Relaxed structures: TiNiZnIn

In TiNiZnIn, every Ni atom was replaced by Cu or Pt. Each began in the structure of TiNiZnIn, and the atoms and the lattice relaxed within its symmetry.

TiNiZnIn (F-43m), relaxed in optB88-vdW (VASP):
{"group": "F-43m", "cell": {"a": 6.266}, "sites": [["In", "4b", 0, 0, 0.5], ["Ni", "4c", 0.25, 0.25, 0.25], ["Ti", "4a", 0, 0, 0], ["Zn", "4d", 0.25, 0.25, 0.75]]}

TiNiZnIn (F-43m), relaxed in BEEF-vdW (VASP):
{"group": "F-43m", "cell": {"a": 6.31}, "sites": [["In", "4b", 0, 0, 0.5], ["Ni", "4c", 0.25, 0.25, 0.25], ["Ti", "4a", 0, 0, 0], ["Zn", "4d", 0.25, 0.25, 0.75]]}

TiNiZnIn (F-43m), relaxed in HSE06 (our DFT code):
{"group": "F-43m", "cell": {"a": 6.229}, "sites": [["In", "4b", 0, 0, 0.5], ["Ni", "4c", 0.25, 0.25, 0.25], ["Ti", "4a", 0, 0, 0], ["Zn", "4d", 0.25, 0.25, 0.75]]}

TiCuZnIn (F-43m), relaxed in PBEsol (our DFT code):
{"group": "F-43m", "cell": {"a": 6.268}, "sites": [["Cu", "4c", 0.25, 0.25, 0.25], ["In", "4b", 0, 0, 0.5], ["Ti", "4a", 0, 0, 0], ["Zn", "4d", 0.25, 0.25, 0.75]]}

TiCuZnIn (F-43m), relaxed in optB88-vdW (VASP):
{"group": "F-43m", "cell": {"a": 6.36}, "sites": [["Cu", "4c", 0.25, 0.25, 0.25], ["In", "4b", 0, 0, 0.5], ["Ti", "4a", 0, 0, 0], ["Zn", "4d", 0.25, 0.25, 0.75]]}

TiCuZnIn (F-43m), relaxed in BEEF-vdW (VASP):
{"group": "F-43m", "cell": {"a": 6.41}, "sites": [["Cu", "4c", 0.25, 0.25, 0.25], ["In", "4b", 0, 0, 0.5], ["Ti", "4a", 0, 0, 0], ["Zn", "4d", 0.25, 0.25, 0.75]]}

TiCuZnIn (F-43m), relaxed in HSE06 (our DFT code):
{"group": "F-43m", "cell": {"a": 6.335}, "sites": [["Cu", "4c", 0.25, 0.25, 0.25], ["In", "4b", 0, 0, 0.5], ["Ti", "4a", 0, 0, 0], ["Zn", "4d", 0.25, 0.25, 0.75]]}

TiPtZnIn (F-43m), unstable to distortion according to a learned potential, relaxed in PBEsol (our DFT code):
{"group": "F-43m", "cell": {"a": 6.377}, "sites": [["In", "4b", 0, 0, 0.5], ["Pt", "4c", 0.25, 0.25, 0.25], ["Ti", "4a", 0, 0, 0], ["Zn", "4d", 0.25, 0.25, 0.75]]}

TiPtZnIn (F-43m), unstable to distortion according to a learned potential, relaxed in optB88-vdW (VASP):
{"group": "F-43m", "cell": {"a": 6.464}, "sites": [["In", "4b", 0, 0, 0.5], ["Pt", "4c", 0.25, 0.25, 0.25], ["Ti", "4a", 0, 0, 0], ["Zn", "4d", 0.25, 0.25, 0.75]]}

TiPtZnIn (F-43m), unstable to distortion according to a learned potential, relaxed in BEEF-vdW (VASP):
{"group": "F-43m", "cell": {"a": 6.501}, "sites": [["In", "4b", 0, 0, 0.5], ["Pt", "4c", 0.25, 0.25, 0.25], ["Ti", "4a", 0, 0, 0], ["Zn", "4d", 0.25, 0.25, 0.75]]}

TiPtZnIn (F-43m), unstable to distortion according to a learned potential, relaxed in HSE06 (our DFT code):
{"group": "F-43m", "cell": {"a": 6.417}, "sites": [["In", "4b", 0, 0, 0.5], ["Pt", "4c", 0.25, 0.25, 0.25], ["Ti", "4a", 0, 0, 0], ["Zn", "4d", 0.25, 0.25, 0.75]]}

TiPtZnIn (F-43m), held on the lattice of TiNiZnIn, relaxed in r2SCAN (our DFT code):
{"group": "F-43m", "cell": {"a": 6.217}, "sites": [["In", "4b", 0, 0, 0.5], ["Pt", "4c", 0.25, 0.25, 0.25], ["Ti", "4a", 0, 0, 0], ["Zn", "4d", 0.25, 0.25, 0.75]]}

TiPtZnIn (F-43m), held on the lattice of TiNiZnIn, relaxed in PBEsol (our DFT code):
{"group": "F-43m", "cell": {"a": 6.183}, "sites": [["In", "4b", 0, 0, 0.5], ["Pt", "4c", 0.25, 0.25, 0.25], ["Ti", "4a", 0, 0, 0], ["Zn", "4d", 0.25, 0.25, 0.75]]}

TiPtZnIn (F-43m), held on the lattice of TiNiZnIn, relaxed in optB88-vdW (VASP):
{"group": "F-43m", "cell": {"a": 6.266}, "sites": [["In", "4b", 0, 0, 0.5], ["Pt", "4c", 0.25, 0.25, 0.25], ["Ti", "4a", 0, 0, 0], ["Zn", "4d", 0.25, 0.25, 0.75]]}

TiPtZnIn (F-43m), held on the lattice of TiNiZnIn, relaxed in BEEF-vdW (VASP):
{"group": "F-43m", "cell": {"a": 6.31}, "sites": [["In", "4b", 0, 0, 0.5], ["Pt", "4c", 0.25, 0.25, 0.25], ["Ti", "4a", 0, 0, 0], ["Zn", "4d", 0.25, 0.25, 0.75]]}

TiPtZnIn (F-43m), held on the lattice of TiNiZnIn, relaxed in HSE06 (our DFT code):
{"group": "F-43m", "cell": {"a": 6.229}, "sites": [["In", "4b", 0, 0, 0.5], ["Pt", "4c", 0.25, 0.25, 0.25], ["Ti", "4a", 0, 0, 0], ["Zn", "4d", 0.25, 0.25, 0.75]]}
